SnBi2S3 (Immm)

SnBi2S3 was modelled from SnBi2Se3 (Immm; itself made from BiSe by substitution) by replacing Se by S.

The geometry is from PBE (VASP, 450 eV cutoff) under symmetry constraints.

Computing times, on virtual CPUs of a shared server
Method | k-points | One run
PBE (VASP) | 9×9×9 | 2.5 min on 2 CPUs
SCAN (VASP) | 9×9×9 | 4.6 min on 2 CPUs
One run is the wall time to compute the 6-atom cell from scratch, at fixed geometry with those k-points, plus any analysis of its bands, orbitals and charges, which differs between methods.

A machine-learned potential finds that this structure, once disturbed, distorts and gains at least 46 meV per atom. The density of states is a broadened average over interpolated bands, and can be 20% or more from the value at the Fermi level itself. The formation energy's elemental references include the S8 molecule.

Property | PBE
Formation energy (eV/atom) | −0.186
Volume per atom (Å³) | 25.32
Density of states within 0.4 eV of E_F (states/eV per atom) | 0.43

It has no band gap in PBE, and the states at the Fermi level are mainly Bi p. The machine-learned potential MACE-MPA-0 has no result, as it relaxes the crystal to another structure.

The crystal is orthorhombic, Immm (No. 71), with a = 4.616 Å, b = 5.844 Å, c = 11.261 Å. Its sites are S 4j (0, 1/2, 0.1691), 2b (1/2, 0, 0); Sn 2c (0, 0, 1/2); Bi 4i (0, 0, 0.1638).